Crystal record: SrSiN2 (I-42d)

SrSiN2 was built from CaSiN2 (I-42d) by replacing Ca by Sr.

HSE06: hybrid DFT (our DFT code), gave the structure
r2SCAN: meta-GGA DFT (our DFT code), relaxed for itself
RPA@r2SCAN: random-phase approximation (VASP), at the HSE06 geometry
PET-MAD-S 1.6: machine-learned potential, relaxed for itself

Computing times, on virtual CPUs of a shared AMD EPYC server
Method | k-points | One run
HSE06 (our DFT code) | 7×7×7 | 45 s on 4 CPUs
r2SCAN (our DFT code) | 7×7×7 | 31 s on 1 CPU
MS0 (VASP) | 7×7×7 | not given
r2SCAN+rVV10 (our DFT code) | 7×7×7 | 76 s on 1 CPU
B3PW91 (VASP) | 3×3×3 | not given
RPA@r2SCAN (VASP) | n/a | not given
HSE06+BSE (VASP) | 6×6×6 | not given
PET-MAD-S 1.6 | n/a | under 1 s on 1 CPU
One run is the wall time to compute the 8-atom cell from scratch, at fixed geometry with those k-points, plus any analysis of its bands, orbitals and charges, which differs between methods. Semilocal runs correct the energies, forces and stresses of B3PW91 (VASP) for a coarse k-mesh, and a single run's time leaves them out. The time of a method with +BSE in its name includes its semilocal bands and screening, but not the run whose gap it borrows. The RPA's time for a cell covers about twenty starts of its program, on the primitive cell and several k-meshes, which count as one run.

The RPA's numerical error is about 5 meV per atom in a crystal with a clear gap and 15 in one without, or at times three times that, so it doesn't resolve smaller differences.

Tetragonal, I-42d (No. 122), with a = 5.402 Å, c = 7.172 Å
N 8d (0.377, 1/4, 0.125)
Si 4b (0, 0, 1/2)
Sr 4a (0, 0, 0)

Sr has 4 N at 2.60 Å; Si has 4 N at 1.75 Å.

At 0 K, HSE06 finds no imaginary vibration at the zone centre, though PET-MAD-S 1.6 finds it unstable, with imaginary vibration in a supercell of 64 atoms (down to 74i cm⁻¹).

Band gap (eV): HSE06 gives 4.66, r2SCAN gives 3.84
Formation energy (eV/atom): HSE06 gives −1.183, r2SCAN gives −1.335, RPA@r2SCAN gives −1.259, PET-MAD-S 1.6 gives −1.366
Volume per atom (Å³): HSE06 gives 13.08, r2SCAN gives 13.13, PET-MAD-S 1.6 gives 13.09
Bulk modulus (GPa): PET-MAD-S 1.6 gives 141
Harmonic-mean electron mass (m_e): r2SCAN gives 1.064
Harmonic-mean hole mass (m_e): r2SCAN gives 1.25
Shear modulus (GPa): PET-MAD-S 1.6 gives 73
Debye temperature from elasticity (K): PET-MAD-S 1.6 gives 562

In HSE06 the gap is indirect. Excitons were added by the Bethe-Salpeter equation (HSE06+BSE, in VASP), on r2SCAN bands moved rigidly to the gap of HSE06. In tests, such excitons' binding energies lay 10 to 90% above those of published calculations. The ions are held still. In a polar crystal their screening weakens the real binding, at times severalfold if it is well under 1 eV. The equation's k-mesh and limited bands can put its refractive index 5% off, or 10% near the absorption edge. HSE06's gap is often 1 to 3 eV too narrow in a wide-gap crystal, and about 1 eV in a thin film, which puts the excitons too low by as much, and an index up to 15% too high. In HSE06+BSE, the lowest direct exciton's binding energy is 0.49 eV, the lowest bright exciton's energy is 4.30 eV and the mean refractive index at 589 nm is 2.29. The binding energy counts from the smallest direct gap, and that exciton is bright. The cohesive energies that follow leave out zero-point motion and spin-orbit coupling. Auxiliary-field quantum Monte Carlo (AFQMC, in our DFT code with VASP) gives a cohesive energy of 5.35 ± 0.07 eV/atom at the HSE06 geometry, while PBEsol gives 5.65, r2SCAN gives 5.33, Hartree-Fock gives 3.18 and the RPA on Hartree-Fock's orbitals gives 4.94.

A sample of this composition has been made, with a cell that fits P21/c (Gál et al., 2004).